Relaxed structures: Sn3S5Se

In Sn3S5Se, every Sn atom was replaced by Ti, Ge or Hf. Each began in the structure of Sn3S5Se, and the atoms and the lattice relaxed within its symmetry.

Hf3S5Se (P3m1), relaxed in PBE+D3(BJ) (doubtful):
{"group": "P3m1", "cell": {"a": 3.624, "c": 17.469}, "sites": [["Hf", "1b", "1/3", "2/3", 0.0065], ["Hf", "1b", "1/3", "2/3", 0.3342], ["Hf", "1b", "1/3", "2/3", 0.6636], ["S", "1a", 0, 0, 0.2513], ["S", "1a", 0, 0, 0.5807], ["S", "1c", "2/3", "1/3", 0.0879], ["S", "1c", "2/3", "1/3", 0.4171], ["S", "1c", "2/3", "1/3", 0.7466], ["Se", "1a", 0, 0, 0.9121]]}
